Relaxed structures: InGaAs2

In InGaAs2, every As atom was replaced by N, P or Sb. Each began in the structure of InGaAs2, and the atoms and the lattice relaxed within its symmetry.

InGaAs2 (P-4m2), relaxed in LDA (VASP):
{"group": "P-4m2", "cell": {"a": 4.111, "c": 5.851}, "sites": [["As", "2g", 0, 0.5, 0.2301], ["Ga", "1b", 0.5, 0.5, 0], ["In", "1d", 0, 0, 0.5]]}

InGaN2 (P-4m2), relaxed in LDA (VASP):
{"group": "P-4m2", "cell": {"a": 3.309, "c": 4.746}, "sites": [["Ga", "1b", 0.5, 0.5, 0], ["In", "1d", 0, 0, 0.5], ["N", "2g", 0, 0.5, 0.2198]]}

InGaP2 (P-4m2), relaxed in LDA (VASP):
{"group": "P-4m2", "cell": {"a": 3.959, "c": 5.646}, "sites": [["Ga", "1b", 0.5, 0.5, 0], ["In", "1d", 0, 0, 0.5], ["P", "2g", 0, 0.5, 0.2287]]}

InGaSb2 (P-4m2), relaxed in LDA (VASP):
{"group": "P-4m2", "cell": {"a": 4.423, "c": 6.276}, "sites": [["Ga", "1b", 0.5, 0.5, 0], ["In", "1d", 0, 0, 0.5], ["Sb", "2g", 0, 0.5, 0.2328]]}

InGaP2 (P-4m2), held on the lattice of InGaAs2, relaxed in LDA (VASP):
{"group": "P-4m2", "cell": {"a": 4.111, "c": 5.851}, "sites": [["Ga", "1b", 0.5, 0.5, 0], ["In", "1d", 0, 0, 0.5], ["P", "2g", 0, 0.5, 0.2303]]}
